Computed properties of LiAgIn2Sn2Se8 (Imm2)

This crystal was derived from AgAlSnSe4 (Imma) by replacing 50% of the Ag by Li in an ordered pattern, then replacing Al by In.

We optimised the atoms and lattice with plane-wave HSE06 in VASP, keeping the symmetry. For comparison we relaxed it with r2SCAN (VASP) and the machine-learned potential PET-OMAD-S.

Computing times, on virtual CPUs of a shared Intel Xeon server
Method | k-points | One run
HSE06 (VASP) | 2×2×2 | 6 min on 16 CPUs
r2SCAN (VASP) | 4×4×4 | 5.3 min on 6 CPUs
rSCAN (VASP) | 4×4×4 | 7.1 min on 2 CPUs
PBE0 (VASP) | 2×2×2 | 3.9 min on 16 CPUs
PET-OMAD-S | n/a | under 1 s on 1 CPU
One run is the wall time to compute the 14-atom cell from scratch, at fixed geometry with those k-points, plus any analysis of its bands, orbitals and charges, which differs between methods. Semilocal runs correct the energies, forces and stresses of HSE06 (VASP) for a coarse k-mesh, and a single run's time leaves them out.

The HSE06 k-mesh is coarse, which can put its gap about 0.05 eV off.

Property | HSE06 | r2SCAN | PET-OMAD-S
Band gap (eV) | 0.93 | 0.44 | n/a
Formation energy (eV/atom) | −0.591 | −0.622 | −0.481
Volume per atom (Å³) | 25.71 | 25.79 | 25.23
Bulk modulus (GPa) | n/a | n/a | 51
Harmonic-mean electron mass (m_e) | n/a | 0.145 | n/a

In HSE06 the gap is indirect. PBE0 typically makes a semiconductor's gap 0.5 eV too wide. The hybrid PBE0 in the program VASP disagrees on the band gap, giving 1.59 eV. LDA in the program GPAW disagrees on the band gap, giving 0.10 eV.

At 0 K, PET-OMAD-S finds no imaginary vibration at the zone centre.

The crystal is orthorhombic (Imm2). Its primitive cell in POSCAR format:
LiAgIn2Sn2Se8
1.0
5.6399 3.9883 4.0007
5.6399 -3.9883 -4.0007
-5.6399 3.9883 -4.0007
In Se Li Ag Sn
2 8 1 1 2
Direct
0.0004 0.5024 0.002
0.0004 0.9984 0.498
0.7553 0.2366 0.5186
0.2483 0.7619 0.4864
0.218 0.2366 0.9814
0.7756 0.7619 0.0136
0.7544 0.2371 0.9827
0.2468 0.763 0.0161
0.7544 0.7718 0.5173
0.2468 0.2307 0.4839
0.3841 0.6341 0.75
0.6164 0.3664 0.25
0.4989 0.9995 0.4994
0.0001 0.9995 0.0006